Trigonal Ta2Mo4CN5 from first principles

The starting structure is that of MoN (P6_3/mmc), with 1/6 of the N replaced by C and 1/3 of the Mo replaced by Ta in one ordered arrangement.

How was it computed?
r2SCAN: meta-GGA DFT (VASP), gave the structure
PBE: plane-wave DFT (VASP), relaxed for itself
PET-OMat-S: machine-learned potential, relaxed for itself

Computing times, on virtual CPUs of a shared server
Method | k-points | One run
r2SCAN (VASP) | 12×12×2 | not given
r2SCAN (GPAW) | 12×12×2 | 3.7 min on 8 CPUs
PBE (VASP) | 12×12×2 | not given
r2SCAN+rVV10 (VASP) | 12×12×2 | not given
PET-OMat-S | n/a | under 1 s on 1 CPU
One run is the wall time to compute the 12-atom cell from scratch, at fixed geometry with those k-points, plus any analysis of its bands, orbitals and charges, which differs between methods.

The density of states is a broadened average over interpolated bands, and can be 20% or more from the value at the Fermi level itself. The formation energy's elemental references include diamond-cubic C.

What does the calculation predict?
Property | r2SCAN | PBE | PET-OMat-S
Formation energy (eV/atom) | −0.607 | −0.510 | −0.543
Volume per atom (Å³) | 10.37 | 10.46 | 10.44
Bulk modulus (GPa) | n/a | n/a | 331
Density of states within 0.4 eV of E_F (states/eV per atom) | 0.37 | 0.39 | n/a

It has no band gap in r2SCAN, and the states at the Fermi level are mainly Mo d.

What is known of its stability?
At 0 K, PET-OMat-S finds it unstable, with imaginary vibration in a supercell of 48 atoms (down to 121i cm⁻¹).

Where are the atoms?
The crystal is trigonal (P3m1). Its primitive cell in POSCAR format:
Ta2Mo4CN5
1.0
2.8887 0 0
-1.4443 2.5017 0
0 0 17.2258
C N Mo Ta
1 5 4 2
Direct
0.3333 0.6667 0.5869
0.6667 0.3333 0.0818
0.3333 0.6667 0.2484
0.6667 0.3333 0.4152
0.6667 0.3333 0.7532
0.3333 0.6667 0.9167
0 0 0.9971
0 0 0.3327
0 0 0.6682
0 0 0.8335
0 0 0.1652
0 0 0.5011